Relaxed structures: MgZn2O3

One point defect at a time was put into MgZn2O3: O vacancy (site 3 of 3); Zn-on-Mg antisite. The perfect cell has 24 atoms. Its lattice was held, and the atoms relaxed.

A neutral O vacancy (site 3 of 3) in MgZn2O3 (Cmc21), 24-atom cell, relaxed in PBE (Quantum ESPRESSO):
23
Lattice="-3.2959 0 5.2486 -3.2959 0 -5.2486 -1.648 -8.5156 0" pbc="T T T"
O -4.933 -6.649 -3.296
O -3.289 -3.737 -3.23
Zn -3.296 -7.793 -2.767
Zn -4.93 -4.762 -2.644
Mg -3.351 -1.867 -2.59
O -3.296 -7.564 -0.721
O -6.593 -7.558 -0.628
O -4.941 -4.736 -0.627
O -1.65 -4.722 -0.614
O -6.55 -1.845 -0.603
O -3.337 -1.843 -0.599
Mg -4.933 -6.645 -0.054
Mg -1.66 -6.639 -0.057
Zn -6.582 -3.767 -0.004
Zn -3.305 -3.762 0.005
Zn -1.646 -0.915 -0.02
Zn -4.946 -0.867 0.28
O -4.957 -6.647 1.957
O -3.301 -3.753 2.027
O -1.649 -0.952 1.986
Zn -3.298 -7.564 2.625
Zn -4.955 -4.758 2.616
Mg -3.239 -1.877 2.657

A neutral Zn-on-Mg antisite in MgZn2O3 (Cmc21), 24-atom cell, relaxed in PBE (Quantum ESPRESSO):
24
Lattice="-3.2959 0 5.2486 -3.2959 0 -5.2486 -1.648 -8.5156 0" pbc="T T T"
O -4.944 -6.629 -3.279
O -3.299 -3.772 -3.243
Zn -3.31 -7.577 -2.63
Zn -4.944 -4.74 -2.633
Mg -3.297 -1.882 -2.634
O -6.6 -7.563 -0.62
O -3.287 -7.562 -0.621
O -4.944 -4.732 -0.622
O -1.648 -4.737 -0.624
O -3.296 -1.888 -0.638
Zn -4.944 -6.638 -0.003
Mg -1.648 -6.623 -0.02
Zn -6.597 -3.783 -0.003
Zn -3.291 -3.786 -0.001
Zn -4.939 -0.945 0.01
Zn -1.653 -0.945 0.008
O -4.944 -6.63 2.013
O -3.293 -3.769 2.008
O -4.945 -0.965 2.014
O -1.647 -0.963 2.013
Zn -3.282 -7.576 2.619
Zn -4.944 -4.722 2.613
Mg -3.295 -1.877 2.618
O -3.295 -1.884 4.614
